Relaxed structures: Ga3NP2

In Ga3NP2, every P atom was replaced by As or Sb. Each began in the structure of Ga3NP2, and the atoms and the lattice relaxed within its symmetry.

Ga3NP2 (P3m1), relaxed in r2SCAN (VASP):
{"group": "P3m1", "cell": {"a": 3.648, "c": 17.913}, "sites": [["Ga", "1a", 0, 0, 0.0212], ["Ga", "1a", 0, 0, 0.4803], ["Ga", "1b", "1/3", "2/3", 0.1606], ["Ga", "1b", "1/3", "2/3", 0.6605], ["Ga", "1c", "2/3", "1/3", 0.341], ["Ga", "1c", "2/3", "1/3", 0.8406], ["N", "1a", 0, 0, 0.1304], ["N", "1c", "2/3", "1/3", 0.4505], ["P", "1a", 0, 0, 0.6115], ["P", "1b", "1/3", "2/3", 0.2913], ["P", "1b", "1/3", "2/3", 0.7911], ["P", "1c", "2/3", "1/3", 0.9709]]}

Ga3NP2 (P3m1), relaxed in PBEsol (VASP):
{"group": "P3m1", "cell": {"a": 3.636, "c": 17.91}, "sites": [["Ga", "1a", 0, 0, 0.0219], ["Ga", "1a", 0, 0, 0.4797], ["Ga", "1b", "1/3", "2/3", 0.1605], ["Ga", "1b", "1/3", "2/3", 0.6605], ["Ga", "1c", "2/3", "1/3", 0.3415], ["Ga", "1c", "2/3", "1/3", 0.8409], ["N", "1a", 0, 0, 0.1306], ["N", "1c", "2/3", "1/3", 0.4506], ["P", "1a", 0, 0, 0.6111], ["P", "1b", "1/3", "2/3", 0.2912], ["P", "1b", "1/3", "2/3", 0.7908], ["P", "1c", "2/3", "1/3", 0.9707]]}

Ga3NP2 (P3m1), relaxed in OFR2 (VASP):
{"group": "P3m1", "cell": {"a": 3.633, "c": 17.871}, "sites": [["Ga", "1a", 0, 0, 0.0215], ["Ga", "1a", 0, 0, 0.4798], ["Ga", "1b", "1/3", "2/3", 0.1605], ["Ga", "1b", "1/3", "2/3", 0.6605], ["Ga", "1c", "2/3", "1/3", 0.3413], ["Ga", "1c", "2/3", "1/3", 0.8407], ["N", "1a", 0, 0, 0.1307], ["N", "1c", "2/3", "1/3", 0.4508], ["P", "1a", 0, 0, 0.6112], ["P", "1b", "1/3", "2/3", 0.2913], ["P", "1b", "1/3", "2/3", 0.7909], ["P", "1c", "2/3", "1/3", 0.9708]]}

Ga3NAs2 (P3m1), relaxed in r2SCAN (VASP):
{"group": "P3m1", "cell": {"a": 3.758, "c": 18.481}, "sites": [["As", "1a", 0, 0, 0.6087], ["As", "1b", "1/3", "2/3", 0.2913], ["As", "1b", "1/3", "2/3", 0.7906], ["As", "1c", "2/3", "1/3", 0.9729], ["Ga", "1a", 0, 0, 0.026], ["Ga", "1a", 0, 0, 0.4762], ["Ga", "1b", "1/3", "2/3", 0.1596], ["Ga", "1b", "1/3", "2/3", 0.6591], ["Ga", "1c", "2/3", "1/3", 0.3433], ["Ga", "1c", "2/3", "1/3", 0.8421], ["N", "1a", 0, 0, 0.1312], ["N", "1c", "2/3", "1/3", 0.449]]}

Ga3NAs2 (P3m1), relaxed in PBEsol (VASP):
{"group": "P3m1", "cell": {"a": 3.746, "c": 18.516}, "sites": [["As", "1a", 0, 0, 0.608], ["As", "1b", "1/3", "2/3", 0.2908], ["As", "1b", "1/3", "2/3", 0.7904], ["As", "1c", "2/3", "1/3", 0.973], ["Ga", "1a", 0, 0, 0.0271], ["Ga", "1a", 0, 0, 0.4753], ["Ga", "1b", "1/3", "2/3", 0.1592], ["Ga", "1b", "1/3", "2/3", 0.6592], ["Ga", "1c", "2/3", "1/3", 0.3438], ["Ga", "1c", "2/3", "1/3", 0.8427], ["N", "1a", 0, 0, 0.1316], ["N", "1c", "2/3", "1/3", 0.4489]]}

Ga3NAs2 (P3m1), relaxed in OFR2 (VASP):
{"group": "P3m1", "cell": {"a": 3.738, "c": 18.431}, "sites": [["As", "1a", 0, 0, 0.6083], ["As", "1b", "1/3", "2/3", 0.2908], ["As", "1b", "1/3", "2/3", 0.7906], ["As", "1c", "2/3", "1/3", 0.973], ["Ga", "1a", 0, 0, 0.0265], ["Ga", "1a", 0, 0, 0.4758], ["Ga", "1b", "1/3", "2/3", 0.1592], ["Ga", "1b", "1/3", "2/3", 0.6592], ["Ga", "1c", "2/3", "1/3", 0.3431], ["Ga", "1c", "2/3", "1/3", 0.8427], ["N", "1a", 0, 0, 0.1318], ["N", "1c", "2/3", "1/3", 0.449]]}

Ga3NSb2 (P3m1), unstable to distortion according to a learned potential, relaxed in r2SCAN (VASP):
{"group": "P3m1", "cell": {"a": 3.995, "c": 19.864}, "sites": [["Ga", "1a", 0, 0, 0.0354], ["Ga", "1a", 0, 0, 0.4681], ["Ga", "1b", "1/3", "2/3", 0.1558], ["Ga", "1b", "1/3", "2/3", 0.6581], ["Ga", "1c", "2/3", "1/3", 0.3489], ["Ga", "1c", "2/3", "1/3", 0.8455], ["N", "1a", 0, 0, 0.132], ["N", "1c", "2/3", "1/3", 0.446], ["Sb", "1a", 0, 0, 0.6035], ["Sb", "1b", "1/3", "2/3", 0.29], ["Sb", "1b", "1/3", "2/3", 0.7903], ["Sb", "1c", "2/3", "1/3", 0.9766]]}

Ga3NSb2 (P3m1), unstable to distortion according to a learned potential, relaxed in OFR2 (VASP):
{"group": "P3m1", "cell": {"a": 3.969, "c": 19.795}, "sites": [["Ga", "1a", 0, 0, 0.0359], ["Ga", "1a", 0, 0, 0.4676], ["Ga", "1b", "1/3", "2/3", 0.1557], ["Ga", "1b", "1/3", "2/3", 0.6582], ["Ga", "1c", "2/3", "1/3", 0.3488], ["Ga", "1c", "2/3", "1/3", 0.8456], ["N", "1a", 0, 0, 0.1327], ["N", "1c", "2/3", "1/3", 0.4462], ["Sb", "1a", 0, 0, 0.603], ["Sb", "1b", "1/3", "2/3", 0.2897], ["Sb", "1b", "1/3", "2/3", 0.79], ["Sb", "1c", "2/3", "1/3", 0.9765]]}

Ga3NAs2 (P3m1), held on the lattice of Ga3NP2, relaxed in r2SCAN (VASP):
{"group": "P3m1", "cell": {"a": 3.648, "c": 17.915}, "sites": [["As", "1a", 0, 0, 0.6074], ["As", "1b", "1/3", "2/3", 0.2905], ["As", "1b", "1/3", "2/3", 0.7899], ["As", "1c", "2/3", "1/3", 0.9727], ["Ga", "1a", 0, 0, 0.0264], ["Ga", "1a", 0, 0, 0.4754], ["Ga", "1b", "1/3", "2/3", 0.159], ["Ga", "1b", "1/3", "2/3", 0.659], ["Ga", "1c", "2/3", "1/3", 0.3434], ["Ga", "1c", "2/3", "1/3", 0.8424], ["N", "1a", 0, 0, 0.1332], ["N", "1c", "2/3", "1/3", 0.4507]]}

Ga3NAs2 (P3m1), held on the lattice of Ga3NP2, relaxed in PBEsol (VASP):
{"group": "P3m1", "cell": {"a": 3.637, "c": 17.902}, "sites": [["As", "1a", 0, 0, 0.6066], ["As", "1b", "1/3", "2/3", 0.2901], ["As", "1b", "1/3", "2/3", 0.7896], ["As", "1c", "2/3", "1/3", 0.9729], ["Ga", "1a", 0, 0, 0.0275], ["Ga", "1a", 0, 0, 0.4743], ["Ga", "1b", "1/3", "2/3", 0.1585], ["Ga", "1b", "1/3", "2/3", 0.6589], ["Ga", "1c", "2/3", "1/3", 0.3439], ["Ga", "1c", "2/3", "1/3", 0.8429], ["N", "1a", 0, 0, 0.134], ["N", "1c", "2/3", "1/3", 0.4508]]}

Ga3NAs2 (P3m1), held on the lattice of Ga3NP2, relaxed in OFR2 (VASP):
{"group": "P3m1", "cell": {"a": 3.634, "c": 17.865}, "sites": [["As", "1a", 0, 0, 0.6068], ["As", "1b", "1/3", "2/3", 0.2901], ["As", "1b", "1/3", "2/3", 0.7899], ["As", "1c", "2/3", "1/3", 0.973], ["Ga", "1a", 0, 0, 0.0272], ["Ga", "1a", 0, 0, 0.4745], ["Ga", "1b", "1/3", "2/3", 0.1587], ["Ga", "1b", "1/3", "2/3", 0.659], ["Ga", "1c", "2/3", "1/3", 0.3432], ["Ga", "1c", "2/3", "1/3", 0.843], ["N", "1a", 0, 0, 0.134], ["N", "1c", "2/3", "1/3", 0.4506]]}
